Relaxed structures: Mn3Si4

In Mn3Si4, every Mn atom was replaced by Fe, Cu or Re. Each began in the structure of Mn3Si4, and the atoms and the lattice relaxed within its symmetry.

Mn3Si4 (I4/mmm), relaxed in r2SCAN (our DFT code):
{"group": "I4/mmm", "cell": {"a": 2.869, "c": 18.389}, "sites": [["Mn", "2a", 0, 0, 0], ["Mn", "4e", 0, 0, 0.1503], ["Si", "4e", 0, 0, 0.2895], ["Si", "4e", 0, 0, 0.4284]]}

Mn3Si4 (I4/mmm), relaxed in PBEsol (our DFT code):
{"group": "I4/mmm", "cell": {"a": 2.871, "c": 18.416}, "sites": [["Mn", "2a", 0, 0, 0], ["Mn", "4e", 0, 0, 0.1498], ["Si", "4e", 0, 0, 0.2896], ["Si", "4e", 0, 0, 0.4284]]}

Mn3Si4 (I4/mmm), relaxed in r2SCAN-L (VASP):
{"group": "I4/mmm", "cell": {"a": 2.885, "c": 18.399}, "sites": [["Mn", "2a", 0, 0, 0], ["Mn", "4e", 0, 0, 0.1502], ["Si", "4e", 0, 0, 0.2892], ["Si", "4e", 0, 0, 0.4283]]}

Mn3Si4 (I4/mmm), relaxed in HSE06 (our DFT code):
{"group": "I4/mmm", "cell": {"a": 2.849, "c": 18.368}, "sites": [["Mn", "2a", 0, 0, 0], ["Mn", "4e", 0, 0, 0.1514], ["Si", "4e", 0, 0, 0.2903], ["Si", "4e", 0, 0, 0.4292]]}

Fe3Si4 (I4/mmm), spin-polarized, relaxed in PBEsol (our DFT code):
{"group": "I4/mmm", "cell": {"a": 2.891, "c": 18.079}, "sites": [["Fe", "2a", 0, 0, 0], ["Fe", "4e", 0, 0, 0.1513], ["Si", "4e", 0, 0, 0.2902], ["Si", "4e", 0, 0, 0.43]]}

Cu3Si4 (I4/mmm), unstable to distortion according to a learned potential, relaxed in PBEsol (our DFT code):
{"group": "I4/mmm", "cell": {"a": 3.309, "c": 16.988}, "sites": [["Cu", "2a", 0, 0, 0], ["Cu", "4e", 0, 0, 0.144], ["Si", "4e", 0, 0, 0.2837], ["Si", "4e", 0, 0, 0.4281]]}

Re3Si4 (I4/mmm), relaxed in PBEsol (our DFT code):
{"group": "I4/mmm", "cell": {"a": 3.051, "c": 19.498}, "sites": [["Re", "2a", 0, 0, 0], ["Re", "4e", 0, 0, 0.1521], ["Si", "4e", 0, 0, 0.2857], ["Si", "4e", 0, 0, 0.4274]]}

Re3Si4 (I4/mmm), relaxed in r2SCAN-L (VASP):
{"group": "I4/mmm", "cell": {"a": 3.069, "c": 19.537}, "sites": [["Re", "2a", 0, 0, 0], ["Re", "4e", 0, 0, 0.1526], ["Si", "4e", 0, 0, 0.2856], ["Si", "4e", 0, 0, 0.4274]]}

Re3Si4 (I4/mmm), relaxed in HSE06 (our DFT code):
{"group": "I4/mmm", "cell": {"a": 3.047, "c": 19.469}, "sites": [["Re", "2a", 0, 0, 0], ["Re", "4e", 0, 0, 0.1526], ["Si", "4e", 0, 0, 0.2861], ["Si", "4e", 0, 0, 0.4273]]}

Re3Si4 (I4/mmm), held on the lattice of Mn3Si4, relaxed in r2SCAN (our DFT code):
{"group": "I4/mmm", "cell": {"a": 2.869, "c": 18.39}, "sites": [["Re", "2a", 0, 0, 0], ["Re", "4e", 0, 0, 0.1512], ["Si", "4e", 0, 0, 0.2842], ["Si", "4e", 0, 0, 0.4268]]}

Re3Si4 (I4/mmm), held on the lattice of Mn3Si4, relaxed in PBEsol (our DFT code):
{"group": "I4/mmm", "cell": {"a": 2.871, "c": 18.417}, "sites": [["Re", "2a", 0, 0, 0], ["Re", "4e", 0, 0, 0.151], ["Si", "4e", 0, 0, 0.2842], ["Si", "4e", 0, 0, 0.4269]]}
